Relaxed structures: In2SnMoO8

One point defect at a time was put into In2SnMoO8: In vacancy; Mo-on-In antisite; Sn-on-In antisite. The perfect cell has 24 atoms. Its lattice was held, and the atoms relaxed.

In2SnMoO8 (Cmmm), relaxed in PBEsol (GPAW):
{"group": "Cmmm", "cell": {"a": 6.67, "b": 6.93, "c": 6.379}, "sites": [["In", "4k", 0, 0, 0.2524], ["Mo", "2c", 0, 0.5, 0.5], ["O", "4g", 0.2041, 0, 0], ["O", "4h", 0.2137, 0, 0.5], ["O", "8n", 0, 0.317, 0.2723], ["Sn", "2b", 0, 0.5, 0]]}

A neutral In vacancy in In2SnMoO8 (Cmmm), 24-atom cell, spin-polarized, relaxed in r2SCAN (VASP):
23
Lattice="6.6867 0 0 0 -6.9418 0 -3.3434 3.4709 -6.397" pbc="T T T"
O -1.341 0.07 -6.37
O 1.396 0.099 -6.334
O 0.109 2.232 -4.785
O 3.381 -1.323 -4.728
In 0.022 0.046 -4.743
O 3.278 1.246 -4.598
O -0.104 -2.11 -4.541
Mo 0.259 -3.433 -3.435
Mo 3.326 -0.14 -3.43
O 1.983 -3.426 -3.157
O -1.445 0.076 -3.194
O 1.425 -0.028 -3.119
O 5.173 -3.75 -2.776
O 3.409 -1.43 -1.846
O 0.128 -4.665 -1.674
O -0.044 -2.101 -1.742
O 3.261 -5.719 -1.649
In 3.408 -3.591 -1.59
In -0.15 0.111 -1.522
Sn 3.085 -0.265 -0.238
O 4.952 -6.497 -0.14
Sn 0.026 -3.293 -0.032
O 1.159 -0.376 -0.002

A neutral In vacancy in In2SnMoO8 (Cmmm), 24-atom cell, spin-polarized, relaxed in PBEsol (GPAW):
23
Lattice="6.6699 0 0 0 -6.9296 0 -3.3349 3.4648 -6.3787" pbc="T T T"
O -2.162 3.072 -6.366
O -1.324 0.074 -6.349
O 1.387 0.127 -6.318
O 0.11 2.247 -4.757
O 3.364 -1.329 -4.718
In 0.028 0.074 -4.719
O 3.269 1.244 -4.598
O -0.095 -2.076 -4.48
Mo 0.253 -3.4 -3.397
Mo 3.321 -0.143 -3.439
O -1.447 0.08 -3.183
O 1.972 -3.427 -3.138
O 1.426 -0.012 -3.099
O 5.153 -3.816 -2.779
O 3.403 -1.449 -1.872
O 3.228 -5.731 -1.67
O 0.134 -4.662 -1.655
O -0.044 -2.089 -1.747
In 3.405 -3.603 -1.589
In -0.156 0.107 -1.498
Sn 3.101 -0.308 -0.25
O 4.917 -6.446 -0.159
Sn 0.031 -3.269 -0.057

A neutral Mo-on-In antisite in In2SnMoO8 (Cmmm), 24-atom cell, spin-polarized, relaxed in PBEsol (GPAW) (doubtful):
24
Lattice="6.6699 0 0 0 -6.9296 0 -3.3349 3.4648 -6.3787" pbc="T T T"
O -2.073 -3.465 -6.261
Sn 0 -3.465 -6.301
O 2.073 -3.465 -6.261
Sn 3.335 0 -6.344
Mo 3.335 -3.465 -4.783
In 0 0 -4.809
O 3.335 -1.451 -4.697
O 3.335 1.451 -4.697
O 0 -2.175 -4.65
O 0 2.175 -4.65
O 1.972 -3.465 -3.339
O 4.698 -3.465 -3.339
Mo 0 -3.465 -3.188
O -1.462 0 -3.238
O 1.462 0 -3.238
Mo 3.335 0 -3.088
O 0 -4.742 -1.72
O 0 -2.187 -1.72
O 3.335 -5.669 -1.646
In 3.335 -3.465 -1.626
O 3.335 -1.261 -1.646
In 0 0 -1.635
O 1.978 -3.465 -0.024
O 4.691 -3.465 -0.024

A neutral Sn-on-In antisite in In2SnMoO8 (Cmmm), 24-atom cell, spin-polarized, relaxed in r2SCAN (VASP):
24
Lattice="6.6867 0 0 0 -6.9418 0 -3.3434 3.4709 -6.397" pbc="T T T"
Sn 0 -3.471 -6.371
Sn 3.343 0 -6.372
O -2.025 -3.471 -6.343
O 2.025 -3.471 -6.343
Sn 3.343 -3.471 -4.79
In 0 0 -4.8
O 0 -2.196 -4.664
O 3.343 -1.328 -4.693
O 3.343 1.328 -4.693
O 0 2.196 -4.664
O 1.959 -3.471 -3.264
O 4.728 -3.471 -3.264
Mo 0 -3.471 -3.203
O -1.442 0 -3.206
O 1.442 0 -3.206
Mo 3.343 0 -3.154
O 0 -4.738 -1.752
O 0 -2.204 -1.752
O 3.343 -5.676 -1.688
O 3.343 -1.266 -1.688
In 3.343 -3.471 -1.606
In 0 0 -1.621
O 1.981 -3.471 -0.012
O 4.705 -3.471 -0.012

A neutral Sn-on-In antisite in In2SnMoO8 (Cmmm), 24-atom cell, spin-polarized, relaxed in PBEsol (GPAW):
24
Lattice="6.6699 0 0 0 -6.9296 0 -3.3349 3.4648 -6.3787" pbc="T T T"
Sn 0 -3.465 -6.356
Sn 3.335 0 -6.351
O -2.023 -3.465 -6.327
O 2.023 -3.465 -6.327
Sn 3.335 -3.465 -4.773
In 0 0 -4.783
O 3.335 -1.322 -4.673
O 3.335 1.322 -4.673
O 0 -2.194 -4.646
O 0 2.194 -4.646
O 1.955 -3.465 -3.251
O 4.715 -3.465 -3.251
Mo 0 -3.465 -3.194
O -1.435 0 -3.197
O 1.435 0 -3.197
Mo 3.335 0 -3.147
O 0 -4.729 -1.756
O 0 -2.201 -1.756
O 3.335 -5.666 -1.685
O 3.335 -1.263 -1.685
In 3.335 -3.465 -1.604
In 0 0 -1.619
O 1.98 -3.465 -0.012
O 4.69 -3.465 -0.012
